Crystal record: TiOs2Ge (Fm-3m)

TiOs2Ge was modelled from TiRu2Ge (Fm-3m) by replacing Ru by Os.

Our DFT code relaxed the cell in r2SCAN, with our DFT code's soft PAW datasets, plane waves to 500 eV, Gaussian smearing of 0.1 eV. That geometry also served for RPA@r2SCAN (VASP). A copy was also relaxed with PBEsol (Quantum ESPRESSO) and the machine-learned potential MACE-MPA-0.

Computing times, on virtual CPUs of a shared AMD EPYC server
Method | k-points | One run
r2SCAN (our DFT code) | 12×12×12 | 25 s on 1 CPU
r2SCAN (VASP) | 12×12×12 | not given
PBEsol (Quantum ESPRESSO) | 12×12×12 | not given
MS-PBEl (VASP) | 12×12×12 | not given
r2SCAN (our DFT code, second run) | 12×12×12 | 51 s on 1 CPU
HSE06 (our DFT code) | 11×11×11 | 51 s on 8 CPUs
RPA@r2SCAN (VASP) | n/a | not given
MACE-MPA-0 | n/a | under 1 s on 1 CPU
One run is the wall time to compute the 4-atom cell from scratch, at fixed geometry with those k-points, plus any analysis of its bands, orbitals and charges, which differs between methods. The RPA's time for a cell covers about twenty starts of its program, on the primitive cell and several k-meshes, which count as one run.

The RPA's numerical error is about 5 meV per atom in a crystal with a clear gap and 15 in one without, or at times three times that, so it doesn't resolve smaller differences. The density of states is a broadened average over interpolated bands, and can be 20% or more from the value at the Fermi level itself.

Property | Method and value
Formation energy (eV/atom) | r2SCAN gives −0.435, PBEsol gives −0.385, RPA@r2SCAN gives −0.384, MACE-MPA-0 gives −0.364
Volume per atom (Å³) | r2SCAN gives 14.08, PBEsol gives 13.92, MACE-MPA-0 gives 14.29
Bulk modulus (GPa) | MACE-MPA-0 gives 350
Density of states at E_F (states/eV per atom) | r2SCAN gives 0.02, PBEsol gives 0.05
Shear modulus (GPa) | MACE-MPA-0 gives 121
Debye temperature from elasticity (K) | MACE-MPA-0 gives 398

It has no band gap in r2SCAN, and the states at the Fermi level are mainly Ti d and Os d. The hybrid HSE06 in our DFT code disagrees on the formation energy, giving −0.598 eV/atom.

At 0 K, r2SCAN finds no imaginary vibration at the zone centre.

The crystal is cubic (Fm-3m). Its primitive cell in extended XYZ format, in Å:
4
Lattice="2.1511 3.0422 -2.1511 2.1511 3.0422 2.1511 4.3023 0 0" pbc="T T T"
Ti 0 0 0
Ge 4.302 3.042 0
Os 2.151 1.521 0
Os 6.453 4.563 0